Crystal record: Co2IrPtAl12 (Pm)

This crystal was derived from CoNiAl6 (R3m; itself made from Al by substitution) by replacing Ni by Pt, then replacing 50% of the Pt by Ir in an ordered pattern.

Structure relaxed by PBEsol in the program VASP. Also run on that structure: r2SCAN (GPAW). Relaxed separately: the machine-learned potential PET-OMat-S.

Computing times, on virtual CPUs of a shared Intel Xeon server
Method | k-points | One run
PBEsol (VASP) | 12×7×2 | not given
r2SCAN (GPAW) | 12×7×2 | 32 min on 8 CPUs
PET-OMat-S | n/a | under 1 s on 1 CPU
PBEsol+DMFT (w2dynamics) | 12×8×2 | not given
One run is the wall time to compute the 16-atom cell from scratch, at fixed geometry with those k-points, plus any analysis of its bands, orbitals and charges, which differs between methods. DMFT's k-points and times are for primitive cells, which can have fewer atoms, and one run covers its bands and all the iterations of its loop.

Bulk Co2IrPtAl12 was computed with parallel spins. At its relaxed geometry under PBEsol, one antiparallel start ends about 55 meV per magnetic atom higher, and no other order was tried.

The crystal is monoclinic (Pm). Its primitive cell in POSCAR format:
Co2IrPtAl12
1.0
-1.4047 -2.433 0
-4.2079 2.4294 -0.0008
1.4002 -0.8084 -17.414
Al Co Ir Pt
12 2 1 1
Direct
0 0.9958 0.9876
0.5 0.4978 0.987
0.5 0.1201 0.8558
0 0.6171 0.8516
0.5 0.0035 0.5181
0 0.5063 0.5175
0 0.1282 0.3867
0.5 0.6283 0.386
0 0.7515 0.2536
0.5 0.2514 0.2538
0.5 0.8732 0.1197
0 0.3733 0.1193
0 0.2344 0.7514
0.5 0.7689 0.7488
0 0.8733 0.6308
0.5 0.3768 0.6321

Formation energy (eV/atom): PBEsol gives −0.093, PET-OMat-S gives −0.094
Spin moment per atom (μB): PBEsol gives 0.12, r2SCAN gives 0.18
Volume per atom (Å³): PBEsol gives 14.86, PET-OMat-S gives 15.24
Bulk modulus (GPa): PET-OMat-S gives 98

It has no band gap in PBEsol. OFR2 in the program VASP has no result, as it failed a test of convergence. Dynamical mean-field theory (PBEsol+DMFT in w2dynamics; U = 7.3 eV and J = 0.88 eV on Co d) describes the paramagnet at 600 K. Such results depend on U and J. The paramagnet is a Fermi liquid. It has a mass enhancement of 1.5 and no large unscreened d moment.

At 0 K, PET-OMat-S finds no imaginary vibration in a supercell of 64 atoms. Its PBEsol energy of mixing from CoPtAl6 and CoIrAl6 in the R3m structure is +6 meV/atom.